Co4LiIn3 (P4/mmm)

This crystal was derived from Co4ZnGa3 (P4/mmm) by replacing Ga by In, then replacing Zn by Li.

Our DFT code relaxed the cell in r2SCAN, with our DFT code's soft PAW datasets, plane waves to 500 eV, Gaussian smearing of 0.1 eV. That geometry also served for PBEsol+SOC (VASP). A copy was also relaxed with PBEsol (our DFT code).

Computing times, on virtual CPUs of a shared AMD EPYC server
Method | k-points | One run
r2SCAN (our DFT code) | 13×13×3 | 88 s on 1 CPU
PBEsol (our DFT code) | 13×13×3 | 64 s on 1 CPU
PBEsol+SOC (VASP) | 13×13×3 | not given
OFR2 (VASP) | 13×13×3 | not given
r2SCAN+rVV10 (our DFT code) | 13×13×3 | 48 s on 1 CPU
One run is the wall time to compute the 8-atom cell from scratch, at fixed geometry with those k-points, plus any analysis of its bands, orbitals and charges, which differs between methods.

r2SCAN tends to overstate a metal's moments. The density of states is a broadened average over interpolated bands, and can be 20% or more from the value at the Fermi level itself. Bulk Co4LiIn3 was computed with parallel spins. At its relaxed geometry under PBEsol, the lower of two antiparallel starts ends within 15 meV per magnetic atom, so the true order is left open. That test may not hold for r2SCAN, which finds much larger moments.

Property | Method and value
Formation energy (eV/atom) | r2SCAN gives 0.232, PBEsol gives 0.184
Spin moment per atom (μB) | r2SCAN gives 0.60, PBEsol gives 0.18, PBEsol+SOC gives 0.19
Volume per atom (Å³) | r2SCAN gives 14.32, PBEsol gives 13.71
Bulk modulus (GPa) | r2SCAN gives 108, PBEsol gives 126
Density of states at E_F (states/eV per atom) | r2SCAN gives 0.53, PBEsol gives 0.88, PBEsol+SOC gives 0.87
Shear modulus (GPa) | r2SCAN gives 53, PBEsol gives 40

It has no band gap in r2SCAN, and the states at the Fermi level are mainly Co d.

At 0 K, PBEsol finds no imaginary vibration at the zone centre. In r2SCAN it is unstable against its elements.

The crystal is tetragonal (P4/mmm). Its primitive cell in extended XYZ format, in Å:
8
Lattice="3.1248 0 0 0 3.1248 0 0 0 11.7358" pbc="T T T"
Co 0 0 1.141
Co 0 0 10.595
Co 0 0 4.319
Co 0 0 7.416
Li 1.562 1.562 0
In 1.562 1.562 5.868
In 1.562 1.562 2.756
In 1.562 1.562 8.98